Relaxed structures: Zr7In

One point defect at a time was put into Zr7In: Zr vacancy (next to 2 In and 10 Zr); In vacancy; H interstitial. The perfect cell has 32 atoms. Its lattice was held, and the atoms relaxed.

Zr7In (Fm-3m), relaxed in PBEsol:
{"group": "Fm-3m", "cell": {"a": 8.899}, "sites": [["In", "4b", 0, 0, 0.5], ["Zr", "4a", 0, 0, 0], ["Zr", "24d", 0, 0.25, 0.25]]}

A neutral Zr vacancy (next to 2 In and 10 Zr) in Zr7In (Fm-3m), 32-atom cell, relaxed in r2SCAN:
{"group": "Cmmm", "cell": {"a": 12.765, "b": 12.765, "c": 9.026}, "sites": [["In", "4g", 0.2438, 0, 0], ["In", "4j", 0, 0.253, 0.5], ["Zr", "2b", 0, 0.5, 0], ["Zr", "2c", 0, 0.5, 0.5], ["Zr", "2d", 0, 0, 0.5], ["Zr", "4e", 0.25, 0.25, 0], ["Zr", "4f", 0.25, 0.25, 0.5], ["Zr", "4h", 0.2496, 0, 0.5], ["Zr", "4i", 0, 0.244, 0], ["Zr", "16r", 0.1246, 0.3735, 0.2439], ["Zr", "16r", 0.1246, 0.1267, 0.2578]]}

A neutral Zr vacancy (next to 2 In and 10 Zr) in Zr7In (Fm-3m), 32-atom cell, relaxed in PBEsol:
{"group": "Cmmm", "cell": {"a": 12.585, "b": 12.585, "c": 8.899}, "sites": [["In", "4g", 0.2421, 0, 0], ["In", "4j", 0, 0.2532, 0.5], ["Zr", "2b", 0, 0.5, 0], ["Zr", "2c", 0, 0.5, 0.5], ["Zr", "2d", 0, 0, 0.5], ["Zr", "4e", 0.25, 0.25, 0], ["Zr", "4f", 0.25, 0.25, 0.5], ["Zr", "4h", 0.2497, 0.5, 0.5], ["Zr", "4i", 0, 0.241, 0], ["Zr", "16r", 0.1241, 0.1259, 0.2576], ["Zr", "16r", 0.1244, 0.3735, 0.2436]]}

A neutral In vacancy in Zr7In (Fm-3m), 32-atom cell, relaxed in r2SCAN:
{"group": "Pm-3m", "cell": {"a": 9.026}, "sites": [["In", "3d", 0, 0, 0.5], ["Zr", "1a", 0, 0, 0], ["Zr", "3c", 0, 0.5, 0.5], ["Zr", "12i", 0, 0.2515, 0.2515], ["Zr", "12j", 0.2473, 0.2473, 0.5]]}

A neutral In vacancy in Zr7In (Fm-3m), 32-atom cell, relaxed in PBEsol:
{"group": "Pm-3m", "cell": {"a": 8.899}, "sites": [["In", "3d", 0, 0, 0.5], ["Zr", "1a", 0, 0, 0], ["Zr", "3c", 0, 0.5, 0.5], ["Zr", "12i", 0, 0.2515, 0.2515], ["Zr", "12j", 0.2491, 0.2491, 0.5]]}

A neutral H interstitial in Zr7In (Fm-3m), 32-atom cell, relaxed in r2SCAN:
{"group": "P-43m", "cell": {"a": 9.026}, "sites": [["H", "1b", 0.5, 0.5, 0.5], ["In", "4e", 0.2502, 0.2502, 0.7498], ["Zr", "4e", 0.2502, 0.2502, 0.2502], ["Zr", "6f", 0, 0, 0.2501], ["Zr", "6g", 0.2482, 0.5, 0.5], ["Zr", "12h", 0, 0.25, 0.5]]}

A neutral H interstitial in Zr7In (Fm-3m), 32-atom cell, relaxed in PBEsol:
{"group": "P-43m", "cell": {"a": 8.899}, "sites": [["H", "1b", 0.5, 0.5, 0.5], ["In", "4e", 0.2502, 0.2502, 0.7498], ["Zr", "4e", 0.25, 0.25, 0.25], ["Zr", "6f", 0, 0, 0.25], ["Zr", "6g", 0.2477, 0.5, 0.5], ["Zr", "12h", 0, 0.2499, 0.5]]}
